Co2Pd5Cu (I4/mmm)

Co2Pd5Cu was derived from Mn2Pd5Cu (I4/mmm) by replacing Mn by Co.

Method
We optimised the atoms and lattice with plane-wave r2SCAN in VASP, keeping the symmetry. For comparison we relaxed it with PBEsol (VASP), the machine-learned potential MACE-MPA-0 and GAM (VASP).

Computing times, on virtual CPUs of a shared Intel Xeon server
Method | k-points | One run
r2SCAN (VASP) | 9×9×9 | not given
PBEsol (VASP) | 9×9×9 | not given
GAM (VASP) | 9×9×9 | not given
MACE-MPA-0 | n/a | under 1 s on 1 CPU
PBEsol+DMFT (w2dynamics) | 10×10×10 | 11 min on 16 CPUs
One run is the wall time to compute the 8-atom cell from scratch, at fixed geometry with those k-points, plus any analysis of its bands, orbitals and charges, which differs between methods. DMFT's k-points and times are for primitive cells, which can have fewer atoms, and one run covers its bands and all the iterations of its loop.

r2SCAN tends to overstate a metal's moments. GAM is a nonseparable gradient functional of the Minnesota family, made for molecules, including those with transition metals. The density of states is a broadened average over interpolated bands, and can be 20% or more from the value at the Fermi level itself. Bulk Co2Pd5Cu was computed with parallel spins. At its relaxed geometry under PBEsol, the lower of two antiparallel starts ends within 15 meV per magnetic atom, so the true order is left open.

Structure
{"space_group": "I4/mmm (No. 139)", "abc_angstrom": [5.465, 5.465, 7.447], "angles": [90, 90, 90], "sites": [["Co", "4c", 0, 0.5, 0], ["Cu", "2b", 0, 0, 0.5], ["Pd", "2a", 0, 0, 0], ["Pd", "8f", 0.25, 0.25, 0.25]]}

Properties
Property | r2SCAN | PBEsol | MACE-MPA-0 | GAM
Formation energy (eV/atom) | −0.019 | 0.064 | 0.046 | 0.047
Spin moment per atom (μB) | 0.69 | 0.69 | n/a | 0.70
Volume per atom (Å³) | 13.90 | 13.33 | 14.20 | 14.65
Bulk modulus (GPa) | n/a | n/a | 154 | n/a
Density of states at E_F (states/eV per atom) | 0.78 | 1.48 | n/a | 1.72

It has no band gap in r2SCAN, and the states at the Fermi level are mainly Pd d and Co d. Dynamical mean-field theory (PBEsol+DMFT in w2dynamics; U = 7.3 eV and J = 0.88 eV on Co d; U = 5.1 eV and J = 0.7 eV on Pd d) describes the paramagnet at 600 K. Such results depend on U and J. The paramagnet is a bad metal, in which d electrons of Co scatter too strongly to form quasiparticles, so it has no mass enhancement. It has unscreened d moments of up to 1.9 μB.

Stability
At 0 K, MACE-MPA-0 finds no imaginary vibration in a supercell of 64 atoms.